Relaxed structures: ZrPt2Se4Te2

In ZrPt2Se4Te2, every Pt atom was replaced by Nb, Sn or Hf. Each began in the structure of ZrPt2Se4Te2, and the atoms and the lattice relaxed within its symmetry.

ZrPt2Se4Te2 (P3m1), relaxed in r2SCAN+rVV10+SOC (our DFT code):
{"group": "P3m1", "cell": {"a": 3.819, "c": 17.065}, "sites": [["Pt", "1a", 0, 0, 0.356], ["Pt", "1a", 0, 0, 0.6489], ["Se", "1b", "1/3", "2/3", 0.0944], ["Se", "1b", "1/3", "2/3", 0.4317], ["Se", "1b", "1/3", "2/3", 0.7225], ["Se", "1c", "2/3", "1/3", 0.5758], ["Te", "1c", "2/3", "1/3", 0.2717], ["Te", "1c", "2/3", "1/3", 0.8945], ["Zr", "1a", 0, 0, 0.0045]]}

ZrPt2Se4Te2 (P3m1), relaxed in optB88-vdW (CP2K):
{"group": "P3m1", "cell": {"a": 3.876, "c": 17.358}, "sites": [["Pt", "1a", 0, 0, 0.355], ["Pt", "1a", 0, 0, 0.6497], ["Se", "1b", "1/3", "2/3", 0.0941], ["Se", "1b", "1/3", "2/3", 0.4308], ["Se", "1b", "1/3", "2/3", 0.7238], ["Se", "1c", "2/3", "1/3", 0.576], ["Te", "1c", "2/3", "1/3", 0.2689], ["Te", "1c", "2/3", "1/3", 0.8965], ["Zr", "1a", 0, 0, 0.0052]]}

ZrNb2Se4Te2 (P3m1), relaxed in rVV10 (our DFT code):
{"group": "P3m1", "cell": {"a": 3.678, "c": 19.457}, "sites": [["Nb", "1a", 0, 0, 0.3473], ["Nb", "1a", 0, 0, 0.6595], ["Se", "1b", "1/3", "2/3", 0.0893], ["Se", "1b", "1/3", "2/3", 0.4284], ["Se", "1b", "1/3", "2/3", 0.7424], ["Se", "1c", "2/3", "1/3", 0.5766], ["Te", "1c", "2/3", "1/3", 0.2493], ["Te", "1c", "2/3", "1/3", 0.9018], ["Zr", "1a", 0, 0, 0.0053]]}

ZrNb2Se4Te2 (P3m1), relaxed in r2SCAN+rVV10+SOC (our DFT code):
{"group": "P3m1", "cell": {"a": 3.639, "c": 19.382}, "sites": [["Nb", "1a", 0, 0, 0.3475], ["Nb", "1a", 0, 0, 0.6595], ["Se", "1b", "1/3", "2/3", 0.088], ["Se", "1b", "1/3", "2/3", 0.4272], ["Se", "1b", "1/3", "2/3", 0.741], ["Se", "1c", "2/3", "1/3", 0.5778], ["Te", "1c", "2/3", "1/3", 0.2509], ["Te", "1c", "2/3", "1/3", 0.903], ["Zr", "1a", 0, 0, 0.0052]]}

ZrNb2Se4Te2 (P3m1), relaxed in HSE06+D3(BJ) (our DFT code):
{"group": "P3m1", "cell": {"a": 3.533, "c": 18.484}, "sites": [["Nb", "1a", 0, 0, 0.3463], ["Nb", "1a", 0, 0, 0.6604], ["Se", "1b", "1/3", "2/3", 0.0937], ["Se", "1b", "1/3", "2/3", 0.4314], ["Se", "1b", "1/3", "2/3", 0.747], ["Se", "1c", "2/3", "1/3", 0.5737], ["Te", "1c", "2/3", "1/3", 0.2449], ["Te", "1c", "2/3", "1/3", 0.8976], ["Zr", "1a", 0, 0, 0.005]]}

ZrNb2Se4Te2 (P3m1), relaxed in optB88-vdW (CP2K):
{"group": "P3m1", "cell": {"a": 3.686, "c": 19.618}, "sites": [["Nb", "1a", 0, 0, 0.3472], ["Nb", "1a", 0, 0, 0.6594], ["Se", "1b", "1/3", "2/3", 0.0879], ["Se", "1b", "1/3", "2/3", 0.427], ["Se", "1b", "1/3", "2/3", 0.7411], ["Se", "1c", "2/3", "1/3", 0.5777], ["Te", "1c", "2/3", "1/3", 0.2506], ["Te", "1c", "2/3", "1/3", 0.9038], ["Zr", "1a", 0, 0, 0.0053]]}

ZrSn2Se4Te2 (P3m1), relaxed in rVV10 (our DFT code):
{"group": "P3m1", "cell": {"a": 3.96, "c": 19.048}, "sites": [["Se", "1b", "1/3", "2/3", 0.0805], ["Se", "1b", "1/3", "2/3", 0.4321], ["Se", "1b", "1/3", "2/3", 0.7463], ["Se", "1c", "2/3", "1/3", 0.5775], ["Sn", "1a", 0, 0, 0.3478], ["Sn", "1a", 0, 0, 0.6619], ["Te", "1c", "2/3", "1/3", 0.2472], ["Te", "1c", "2/3", "1/3", 0.904], ["Zr", "1a", 0, 0, 0.0027]]}

ZrSn2Se4Te2 (P3m1), relaxed in r2SCAN+rVV10+SOC (our DFT code):
{"group": "P3m1", "cell": {"a": 3.889, "c": 19.232}, "sites": [["Se", "1b", "1/3", "2/3", 0.0806], ["Se", "1b", "1/3", "2/3", 0.426], ["Se", "1b", "1/3", "2/3", 0.744], ["Se", "1c", "2/3", "1/3", 0.5819], ["Sn", "1a", 0, 0, 0.3448], ["Sn", "1a", 0, 0, 0.6628], ["Te", "1c", "2/3", "1/3", 0.2488], ["Te", "1c", "2/3", "1/3", 0.9072], ["Zr", "1a", 0, 0, 0.0038]]}

ZrSn2Se4Te2 (P3m1), relaxed in HSE06+D3(BJ) (our DFT code):
{"group": "P3m1", "cell": {"a": 3.834, "c": 18.316}, "sites": [["Se", "1b", "1/3", "2/3", 0.0851], ["Se", "1b", "1/3", "2/3", 0.4285], ["Se", "1b", "1/3", "2/3", 0.7479], ["Se", "1c", "2/3", "1/3", 0.5791], ["Sn", "1a", 0, 0, 0.3437], ["Sn", "1a", 0, 0, 0.6633], ["Te", "1c", "2/3", "1/3", 0.2454], ["Te", "1c", "2/3", "1/3", 0.9032], ["Zr", "1a", 0, 0, 0.0039]]}

ZrSn2Se4Te2 (P3m1), relaxed in optB88-vdW (CP2K):
{"group": "P3m1", "cell": {"a": 3.968, "c": 19.211}, "sites": [["Se", "1b", "1/3", "2/3", 0.0803], ["Se", "1b", "1/3", "2/3", 0.43], ["Se", "1b", "1/3", "2/3", 0.7454], ["Se", "1c", "2/3", "1/3", 0.5783], ["Sn", "1a", 0, 0, 0.3465], ["Sn", "1a", 0, 0, 0.6616], ["Te", "1c", "2/3", "1/3", 0.2478], ["Te", "1c", "2/3", "1/3", 0.9066], ["Zr", "1a", 0, 0, 0.0034]]}

ZrHf2Se4Te2 (P3m1), relaxed in r2SCAN+D3(BJ) (our DFT code):
{"group": "P3m1", "cell": {"a": 3.824, "c": 19.247}, "sites": [["Hf", "1a", 0, 0, 0.345], ["Hf", "1a", 0, 0, 0.6618], ["Se", "1b", "1/3", "2/3", 0.0842], ["Se", "1b", "1/3", "2/3", 0.4218], ["Se", "1b", "1/3", "2/3", 0.7411], ["Se", "1c", "2/3", "1/3", 0.5825], ["Te", "1c", "2/3", "1/3", 0.2492], ["Te", "1c", "2/3", "1/3", 0.9083], ["Zr", "1a", 0, 0, 0.0061]]}

ZrHf2Se4Te2 (P3m1), relaxed in rVV10 (our DFT code):
{"group": "P3m1", "cell": {"a": 3.863, "c": 19.257}, "sites": [["Hf", "1a", 0, 0, 0.3456], ["Hf", "1a", 0, 0, 0.6617], ["Se", "1b", "1/3", "2/3", 0.0855], ["Se", "1b", "1/3", "2/3", 0.4238], ["Se", "1b", "1/3", "2/3", 0.7427], ["Se", "1c", "2/3", "1/3", 0.5807], ["Te", "1c", "2/3", "1/3", 0.2477], ["Te", "1c", "2/3", "1/3", 0.9064], ["Zr", "1a", 0, 0, 0.0059]]}

ZrHf2Se4Te2 (P3m1), relaxed in r2SCAN+rVV10+SOC (our DFT code):
{"group": "P3m1", "cell": {"a": 3.827, "c": 19.243}, "sites": [["Hf", "1a", 0, 0, 0.3452], ["Hf", "1a", 0, 0, 0.6617], ["Se", "1b", "1/3", "2/3", 0.0843], ["Se", "1b", "1/3", "2/3", 0.422], ["Se", "1b", "1/3", "2/3", 0.741], ["Se", "1c", "2/3", "1/3", 0.5824], ["Te", "1c", "2/3", "1/3", 0.2493], ["Te", "1c", "2/3", "1/3", 0.9081], ["Zr", "1a", 0, 0, 0.006]]}

ZrHf2Se4Te2 (P3m1), relaxed in HSE06+D3(BJ) (our DFT code):
{"group": "P3m1", "cell": {"a": 3.761, "c": 18.47}, "sites": [["Hf", "1a", 0, 0, 0.344], ["Hf", "1a", 0, 0, 0.6627], ["Se", "1b", "1/3", "2/3", 0.0883], ["Se", "1b", "1/3", "2/3", 0.4254], ["Se", "1b", "1/3", "2/3", 0.7465], ["Se", "1c", "2/3", "1/3", 0.5791], ["Te", "1c", "2/3", "1/3", 0.2437], ["Te", "1c", "2/3", "1/3", 0.9044], ["Zr", "1a", 0, 0, 0.0059]]}

ZrHf2Se4Te2 (P3m1), relaxed in optB88-vdW (CP2K):
{"group": "P3m1", "cell": {"a": 3.85, "c": 19.448}, "sites": [["Hf", "1a", 0, 0, 0.3448], ["Hf", "1a", 0, 0, 0.662], ["Se", "1b", "1/3", "2/3", 0.0846], ["Se", "1b", "1/3", "2/3", 0.4218], ["Se", "1b", "1/3", "2/3", 0.7417], ["Se", "1c", "2/3", "1/3", 0.5826], ["Te", "1c", "2/3", "1/3", 0.2489], ["Te", "1c", "2/3", "1/3", 0.9078], ["Zr", "1a", 0, 0, 0.0059]]}

ZrHf2Se4Te2 (P3m1), held on the lattice of ZrPt2Se4Te2, relaxed in r2SCAN+D3(BJ) (our DFT code):
{"group": "P3m1", "cell": {"a": 3.819, "c": 16.966}, "sites": [["Hf", "1a", 0, 0, 0.3462], ["Hf", "1a", 0, 0, 0.6618], ["Se", "1b", "1/3", "2/3", 0.0914], ["Se", "1b", "1/3", "2/3", 0.43], ["Se", "1b", "1/3", "2/3", 0.7488], ["Se", "1c", "2/3", "1/3", 0.5756], ["Te", "1c", "2/3", "1/3", 0.2415], ["Te", "1c", "2/3", "1/3", 0.8993], ["Zr", "1a", 0, 0, 0.0055]]}

ZrHf2Se4Te2 (P3m1), held on the lattice of ZrPt2Se4Te2, relaxed in rVV10 (our DFT code):
{"group": "P3m1", "cell": {"a": 3.893, "c": 17.017}, "sites": [["Hf", "1a", 0, 0, 0.3466], ["Hf", "1a", 0, 0, 0.6616], ["Se", "1b", "1/3", "2/3", 0.0915], ["Se", "1b", "1/3", "2/3", 0.4306], ["Se", "1b", "1/3", "2/3", 0.7492], ["Se", "1c", "2/3", "1/3", 0.575], ["Te", "1c", "2/3", "1/3", 0.2412], ["Te", "1c", "2/3", "1/3", 0.8988], ["Zr", "1a", 0, 0, 0.0054]]}

ZrHf2Se4Te2 (P3m1), held on the lattice of ZrPt2Se4Te2, relaxed in r2SCAN+rVV10+SOC (our DFT code):
{"group": "P3m1", "cell": {"a": 3.819, "c": 17.052}, "sites": [["Hf", "1a", 0, 0, 0.3462], ["Hf", "1a", 0, 0, 0.6618], ["Se", "1b", "1/3", "2/3", 0.0914], ["Se", "1b", "1/3", "2/3", 0.4299], ["Se", "1b", "1/3", "2/3", 0.7486], ["Se", "1c", "2/3", "1/3", 0.5756], ["Te", "1c", "2/3", "1/3", 0.2417], ["Te", "1c", "2/3", "1/3", 0.8993], ["Zr", "1a", 0, 0, 0.0054]]}

ZrHf2Se4Te2 (P3m1), held on the lattice of ZrPt2Se4Te2, relaxed in HSE06+D3(BJ) (our DFT code):
{"group": "P3m1", "cell": {"a": 3.774, "c": 15.963}, "sites": [["Hf", "1a", 0, 0, 0.3462], ["Hf", "1a", 0, 0, 0.6619], ["Se", "1b", "1/3", "2/3", 0.0943], ["Se", "1b", "1/3", "2/3", 0.4338], ["Se", "1b", "1/3", "2/3", 0.753], ["Se", "1c", "2/3", "1/3", 0.5723], ["Te", "1c", "2/3", "1/3", 0.2376], ["Te", "1c", "2/3", "1/3", 0.8959], ["Zr", "1a", 0, 0, 0.0051]]}

ZrHf2Se4Te2 (P3m1), held on the lattice of ZrPt2Se4Te2, relaxed in optB88-vdW (CP2K):
{"group": "P3m1", "cell": {"a": 3.876, "c": 17.356}, "sites": [["Hf", "1a", 0, 0, 0.3466], ["Hf", "1a", 0, 0, 0.661], ["Se", "1b", "1/3", "2/3", 0.0908], ["Se", "1b", "1/3", "2/3", 0.4294], ["Se", "1b", "1/3", "2/3", 0.7471], ["Se", "1c", "2/3", "1/3", 0.5759], ["Te", "1c", "2/3", "1/3", 0.2434], ["Te", "1c", "2/3", "1/3", 0.9003], ["Zr", "1a", 0, 0, 0.0056]]}
